Crystal record: Rh7Ag (Fm-3m)

Rh7Ag was modelled from Pd7Ag (Fm-3m) by replacing Pd by Rh.

Method
The geometry is from r2SCAN (our DFT code, 500 eV cutoff) under symmetry constraints. Values from the hybrid HSE06 (our DFT code), PBEsol (VASP) and LDA+SOC (our DFT code) follow a separate relaxation.

Computing times, on virtual CPUs of a shared AMD EPYC server
Method | k-points | One run
r2SCAN (our DFT code) | 8×8×8 | 29 s on 1 CPU
r2SCAN (VASP) | 8×8×8 | not given
PBEsol (VASP) | 8×8×8 | not given
LDA+SOC (our DFT code) | 8×8×8 | 48 s on 1 CPU
LAK (VASP) | 8×8×8 | not given
HSE06 (our DFT code) | 7×7×7 | 66 s on 8 CPUs
RPA@r2SCAN (VASP) | n/a | not given
One run is the wall time to compute the 8-atom cell from scratch, at fixed geometry with those k-points, plus any analysis of its bands, orbitals and charges, which differs between methods. The RPA's time for a cell covers about twenty starts of its program, on the primitive cell and several k-meshes, which count as one run.

HSE06 tends to make a metal's bands too wide and its moments too large, so a GGA is often nearer to measurement. The density of states is a broadened average over interpolated bands, and can be 20% or more from the value at the Fermi level itself.

Structure
The crystal is cubic (Fm-3m). Its primitive cell in POSCAR format:
Rh7Ag
1.0
0 3.8352 3.8352
3.8352 0 3.8352
3.8352 3.8352 0
Rh Ag
7 1
Direct
0 0 0
0.5 0 0
0.5 0 0.5
0 0.5 0.5
0 0.5 0
0.5 0.5 0
0 0 0.5
0.5 0.5 0.5

Stability
At 0 K, PBEsol finds no imaginary vibration at the zone centre. In r2SCAN it is unstable against its elements. The RPA's numerical error is about 5 meV per atom in a crystal with a clear gap and 15 in one without, or at times three times that, so it doesn't resolve smaller differences. In RPA@r2SCAN (VASP), at the r2SCAN geometry, this crystal's formation energy from the elements is 0.153 eV/atom.

Properties
Formation energy (eV/atom): r2SCAN gives 0.152, HSE06 gives 0.164, PBEsol gives 0.156, LDA+SOC gives 0.157
Volume per atom (Å³): r2SCAN gives 14.10, HSE06 gives 13.92, PBEsol gives 13.85, LDA+SOC gives 13.55
Bulk modulus (GPa): r2SCAN gives 251, HSE06 gives 256, PBEsol gives 266, LDA+SOC gives 288
Density of states at E_F (states/eV per atom): r2SCAN gives 1.46, HSE06 gives 0.89, PBEsol gives 1.57, LDA+SOC gives 1.51
Shear modulus (GPa): r2SCAN gives 123, HSE06 gives 125, PBEsol gives 131, LDA+SOC gives 138
Debye temperature from elasticity (K): r2SCAN gives 437, HSE06 gives 439, PBEsol gives 449, LDA+SOC gives 459
Highest phonon at Γ (cm⁻¹): HSE06 gives 261, PBEsol gives 258

It has no band gap in r2SCAN, and the states at the Fermi level are mainly Rh d. It has none in HSE06 either. The tight-binding model GFN1-xTB disagrees on the shear modulus, giving 48 GPa.